Relaxed structures: MgPt2In3

In MgPt2In3, every Mg atom was replaced by Li, Sc or Zn. Each began in the structure of MgPt2In3, and the atoms and the lattice relaxed within its symmetry.

MgPt2In3 (R3m), relaxed in SCAN (VASP):
{"group": "R3m", "cell": {"a": 4.476, "c": 21.711}, "sites": [["In", "3a", 0, 0, 0.3766], ["In", "3a", 0, 0, 0.6267], ["In", "3a", 0, 0, 0.872], ["Mg", "3a", 0, 0, 0.1243], ["Pt", "3a", 0, 0, 0.501], ["Pt", "3a", 0, 0, 0.9993]]}

MgPt2In3 (R3m), relaxed in WC (SIESTA):
{"group": "R3m", "cell": {"a": 4.511, "c": 21.909}, "sites": [["In", "3a", 0, 0, 0.3768], ["In", "3a", 0, 0, 0.6263], ["In", "3a", 0, 0, 0.8722], ["Mg", "3a", 0, 0, 0.1244], ["Pt", "3a", 0, 0, 0.5006], ["Pt", "3a", 0, 0, 0.9996]]}

LiPt2In3 (R3m), relaxed in WC (SIESTA):
{"group": "R3m", "cell": {"a": 4.478, "c": 21.839}, "sites": [["In", "3a", 0, 0, 0.3804], ["In", "3a", 0, 0, 0.6269], ["In", "3a", 0, 0, 0.8688], ["Li", "3a", 0, 0, 0.1229], ["Pt", "3a", 0, 0, 0.5025], ["Pt", "3a", 0, 0, 0.9985]]}

ScPt2In3 (R3m), relaxed in WC (SIESTA):
{"group": "R3m", "cell": {"a": 4.529, "c": 21.962}, "sites": [["In", "3a", 0, 0, 0.3749], ["In", "3a", 0, 0, 0.6259], ["In", "3a", 0, 0, 0.8742], ["Pt", "3a", 0, 0, 0.0014], ["Pt", "3a", 0, 0, 0.4997], ["Sc", "3a", 0, 0, 0.1239]]}

ZnPt2In3 (R3m), relaxed in SCAN (VASP):
{"group": "R3m", "cell": {"a": 4.407, "c": 21.699}, "sites": [["In", "3a", 0, 0, 0.3784], ["In", "3a", 0, 0, 0.6247], ["In", "3a", 0, 0, 0.8718], ["Pt", "3a", 0, 0, 0.0015], ["Pt", "3a", 0, 0, 0.4993], ["Zn", "3a", 0, 0, 0.1242]]}

ZnPt2In3 (R3m), relaxed in WC (SIESTA):
{"group": "R3m", "cell": {"a": 4.446, "c": 21.77}, "sites": [["In", "3a", 0, 0, 0.378], ["In", "3a", 0, 0, 0.6252], ["In", "3a", 0, 0, 0.8711], ["Pt", "3a", 0, 0, 0.0017], ["Pt", "3a", 0, 0, 0.4992], ["Zn", "3a", 0, 0, 0.1249]]}

ZnPt2In3 (R3m), held on the lattice of MgPt2In3, relaxed in PBE (VASP):
{"group": "R3m", "cell": {"a": 4.558, "c": 22.158}, "sites": [["In", "3a", 0, 0, 0.1296], ["In", "3a", 0, 0, 0.3744], ["In", "3a", 0, 0, 0.6222], ["Pt", "3a", 0, 0, 0.5005], ["Pt", "3a", 0, 0, 0.9984], ["Zn", "3a", 0, 0, 0.8749]]}

ZnPt2In3 (R3m), held on the lattice of MgPt2In3, relaxed in WC (SIESTA):
{"group": "R3m", "cell": {"a": 4.511, "c": 21.91}, "sites": [["In", "3a", 0, 0, 0.3778], ["In", "3a", 0, 0, 0.6257], ["In", "3a", 0, 0, 0.8702], ["Pt", "3a", 0, 0, 0.0016], ["Pt", "3a", 0, 0, 0.4995], ["Zn", "3a", 0, 0, 0.1251]]}
